Computed properties of Mg6SeSTe4 (Cm)

Mg6SeSTe4 was modelled from Cd3SeTe2 (C2/m; itself made from CdTe by substitution) by replacing Cd by Mg, then replacing 50% of the Se by S in an ordered pattern.

r2SCAN: meta-GGA DFT (VASP), gave the structure
HSEsol: hybrid DFT (VASP), at the r2SCAN geometry
PBEsol: plane-wave DFT (VASP), relaxed for itself

Computing times, on virtual CPUs of a shared server
Method | k-points | One run
r2SCAN (VASP) | 6×4×6 | not given
r2SCAN (GPAW) | 6×4×6 | 16 min on 8 CPUs
PBEsol (VASP) | 6×4×6 | not given
LAK (VASP) | 6×4×6 | not given
HSEsol (VASP) | 3×2×3 | not given
One run is the wall time to compute the 12-atom cell from scratch, at fixed geometry with those k-points, plus any analysis of its bands, orbitals and charges, which differs between methods.

The HSEsol k-mesh misses a band edge, which was reached by a step of 0.15 eV along the r2SCAN bands. Spin-orbit coupling is left out of the properties listed below, though the crystal holds Te. The formation energy's elemental references include the S8 molecule.

The crystal is monoclinic (Cm). Its primitive cell in extended XYZ format, in Å:
12
Lattice="0 4.0674 0 -2.3416 0 6.6509 8.2091 -2.0337 6.6556" pbc="T T T"
S 2.391 2.034 3.317
Se 3.478 0 9.999
Mg 1.267 0 1.753
Mg 2.313 2.034 8.555
Mg 5.781 0 8.267
Mg 0.13 2.034 4.945
Mg 3.466 0 4.743
Mg 4.641 2.034 11.652
Te 1.231 0 6.686
Te 4.604 2.034 6.604
Te -2.308 2.034 6.668
Te 7.04 2.034 9.975

At 0 K, the machine-learned potential PET-OMat-S finds no imaginary vibration in a supercell of 24 atoms.

Property | Method and value
Band gap (eV) | r2SCAN gives 0.95, HSEsol gives 1.13, PBEsol gives 0.40
Formation energy (eV/atom) | r2SCAN gives −1.124, PBEsol gives −0.961
Volume per atom (Å³) | r2SCAN gives 23.79, PBEsol gives 23.39
Harmonic-mean hole mass (m_e) | r2SCAN gives 0.36, PBEsol gives 0.30

In r2SCAN the gap is indirect; the valence edge is mainly Te p; the conduction edge is mainly Mg s.